MgIn2SnN4 (Pm)

This crystal was modelled from MgGa2SnN4 (Pm; itself made from InGaN2 by substitution) by replacing Ga by In.

Our DFT code relaxed the cell in PBEsol, with our DFT code's soft PAW datasets, plane waves to 420 eV, Gaussian smearing of 0.02 eV. That geometry also served for the hybrid HSE06@PBE (GPAW). A copy was also relaxed with the machine-learned potential MACE-MPA-0.

Computing times, on virtual CPUs of a shared Intel Xeon (Granite Rapids) server
Method | k-points | One run
PBEsol (our DFT code) | 5×8×4 | 59 s on 1 CPU
rSCAN (VASP) | 5×8×4 | not given
HSE06@PBE (GPAW) | 3×4×3 | not given
MACE-MPA-0 | n/a | under 1 s on 1 CPU
One run is the wall time to compute the 8-atom cell from scratch, at fixed geometry with those k-points, plus any analysis of its bands, orbitals and charges, which differs between methods.

{"space_group": "Pm (No. 6)", "abc_angstrom": [5.603, 3.469, 6.073], "angles": [90, 90.09, 90], "sites": [["N", "1b", 0.8876, 0.5, 0.8352], ["N", "1a", 0.3696, 0, 0.0014], ["N", "1a", 0.8892, 0, 0.3297], ["N", "1b", 0.3718, 0.5, 0.499], ["Mg", "1b", 0.002, 0.5, 0.4934], ["In", "1b", 0.4949, 0.5, 0.8252], ["In", "1a", 0.5049, 0, 0.3393], ["Sn", "1a", 0.9968, 0, 0.01]]}

At 0 K, PBEsol finds no imaginary vibration at the zone centre.

Band gap (eV): PBEsol gives 0.10, HSE06@PBE gives 1.01
Formation energy (eV/atom): PBEsol gives −0.185, MACE-MPA-0 gives −0.156
Volume per atom (Å³): PBEsol gives 14.75, MACE-MPA-0 gives 15.25
Bulk modulus (GPa): PBEsol gives 130, MACE-MPA-0 gives 123
Shear modulus (GPa): PBEsol gives 56, MACE-MPA-0 gives 56

The PBEsol gap is so narrow that the bands may be crossed or inverted. Local-orbital PBEsol in the program SIESTA disagrees on the formation energy, giving −0.330 eV/atom. Local-orbital PBE+D3 in the program CP2K has no result, as it failed a test of convergence.